Hexagonal Cu2InAlO4 from first principles

The starting structure is that of CuInO2 (P6_3/mmc), with 1/2 of the In replaced by Al in one ordered arrangement.

We optimised the atoms and lattice with plane-wave PBEsol in VASP, keeping the symmetry. For comparison we relaxed it with the machine-learned potential SevenNet-0.

Computing times, on virtual CPUs of a shared server
Method | k-points | One run
PBEsol (VASP) | 10×10×1 | 1.7 min on 4 CPUs
SevenNet-0 | n/a | under 1 s on 1 CPU
One run is the wall time to compute the 16-atom cell from scratch, at fixed geometry with those k-points, plus any analysis of its bands, orbitals and charges, which differs between methods.

data_Cu2InAlO4
_symmetry_space_group_name_H-M 'P-6m2'
_symmetry_Int_Tables_number 187
_cell_length_a 3.069
_cell_length_b 3.069
_cell_length_c 23.075
_cell_angle_alpha 90
_cell_angle_beta 90
_cell_angle_gamma 120
loop_
_atom_site_label
_atom_site_fract_x
_atom_site_fract_y
_atom_site_fract_z
O1 0.3333 0.6667 0.0795
O2 0.6667 0.3333 0.1824
O3 0.6667 0.3333 0.3418
O4 0.3333 0.6667 0.4201
Al1 0 0 0.3809
Cu1 0.6667 0.3333 0.2619
Cu2 0.3333 0.6667 0
Cu3 0.3333 0.6667 0.5
In1 0 0 0.1309

Al has 6 O at 1.99 Å; In has 6 O at 2.13 Å.

Property | Method and value
Formation energy (eV/atom) | PBEsol gives −1.572, SevenNet-0 gives −1.543
Bulk modulus (GPa) | SevenNet-0 gives 137

At 0 K, SevenNet-0 finds it unstable, with imaginary vibration in a supercell of 64 atoms (down to 27i cm⁻¹).